Relaxed structures: Pt2Si

One point defect at a time was put into Pt2Si: Si vacancy (9-fold site); Pt vacancy (11-fold site); Si-on-Pt antisite (4-fold site). The perfect cell has 27 atoms. Its lattice was held, and the atoms relaxed.

A neutral Si vacancy (9-fold site) in Pt2Si (P31m), 27-atom cell, relaxed in PBEsol (VASP):
{"group": "R3m", "cell": {"a": 11.242, "c": 10.634}, "sites": [["Pt", "9b", 0.0613, 0.5307, 0.8253], ["Pt", "9b", 0.0806, 0.5403, 0.1642], ["Pt", "9b", 0.0851, 0.5426, 0.5118], ["Pt", "9b", 0.1713, 0.0857, 0.3133], ["Pt", "9b", 0.1797, 0.0898, 0.6709], ["Pt", "9b", 0.1912, 0.0956, 0.0156], ["Si", "3a", 0, 0, 0.4927], ["Si", "3a", 0, 0, 0.8541], ["Si", "18c", 0.0009, 0.3294, 0.3306]]}

A neutral Pt vacancy (11-fold site) in Pt2Si (P31m), 27-atom cell, relaxed in PBEsol (VASP):
26
Lattice="-3.2454 5.6212 3.5448 -3.2454 -5.6212 3.5448 6.4907 0 3.5448" pbc="T T T"
Si 0.08 0 1.77
Pt -0.916 -1.517 3.503
Pt -0.916 1.517 3.503
Pt 1.745 0 3.645
Si 3.23 -1.908 3.687
Si 3.23 1.908 3.687
Pt 4.015 0 5.227
Pt 1.102 -2.266 5.34
Pt -2.524 0 5.336
Si -0.064 0 5.346
Pt 1.102 2.266 5.34
Pt -1.748 -3.551 5.359
Pt -1.748 3.551 5.359
Si -3.268 -1.892 7.012
Si 3.231 -1.88 6.985
Pt 1.797 0 7.022
Si -3.268 1.892 7.012
Si 3.231 1.88 6.985
Pt 2.388 -4.094 7.071
Pt -4.72 0 7.073
Pt 2.388 4.094 7.071
Pt -0.947 -1.479 7.171
Pt -0.947 1.479 7.171
Pt 1.282 -2.144 8.827
Pt 1.282 2.144 8.827
Si -0.065 0 8.872

A neutral Si-on-Pt antisite (4-fold site) in Pt2Si (P31m), 27-atom cell, relaxed in PBEsol (VASP):
27
Lattice="-3.2454 5.6212 3.5448 -3.2454 -5.6212 3.5448 6.4907 0 3.5448" pbc="T T T"
Si 0.047 -0.082 1.784
Si -3.17 1.769 3.529
Si 0.053 3.63 3.529
Pt -0.758 -1.618 3.609
Pt 1.781 -0.152 3.609
Pt -0.791 1.37 3.596
Pt -2.503 -3.281 5.016
Pt 4.093 0.527 5.016
Pt -1.93 3.343 5.292
Pt -2.429 -0.131 5.387
Pt 1.328 2.038 5.387
Pt 1.268 -2.197 5.45
Si 0.03 -0.052 5.46
Si -0.565 -3.681 6.438
Si 3.47 -1.351 6.438
Si -3.18 1.802 6.77
Si 0.029 3.655 6.77
Si 2.118 -3.668 7.044
Pt -0.871 1.509 7.248
Pt -0.881 -1.51 7.32
Pt -4.551 -0.043 7.293
Pt 1.749 0.008 7.32
Pt 2.313 3.92 7.293
Pt 1.312 -2.273 8.935
Si 0.092 -0.159 9.145
Pt -2.341 0.147 9.192
Pt 1.043 2.101 9.192
